Relaxed structures: NbWS3Se

In NbWS3Se, every Nb atom was replaced by V, Mo or Ta. Each began in the structure of NbWS3Se, and the atoms and the lattice relaxed within its symmetry.

MoWS3Se (R3m), relaxed in rev-vdW-DF2 (VASP):
{"group": "R3m", "cell": {"a": 3.203, "c": 37.483}, "sites": [["Mo", "3a", 0, 0, 0.0024], ["S", "3a", 0, 0, 0.3768], ["S", "3a", 0, 0, 0.7901], ["S", "3a", 0, 0, 0.8737], ["Se", "3a", 0, 0, 0.2897], ["W", "3a", 0, 0, 0.4986]]}

VWS3Se (R3m), held on the lattice of NbWS3Se, spin-polarized, relaxed in rev-vdW-DF2 (VASP):
{"group": "R3m", "cell": {"a": 3.275, "c": 36.902}, "sites": [["S", "3a", 0, 0, 0.3751], ["S", "3a", 0, 0, 0.7894], ["S", "3a", 0, 0, 0.873], ["Se", "3a", 0, 0, 0.2923], ["V", "3a", 0, 0, 0.0038], ["W", "3a", 0, 0, 0.4978]]}
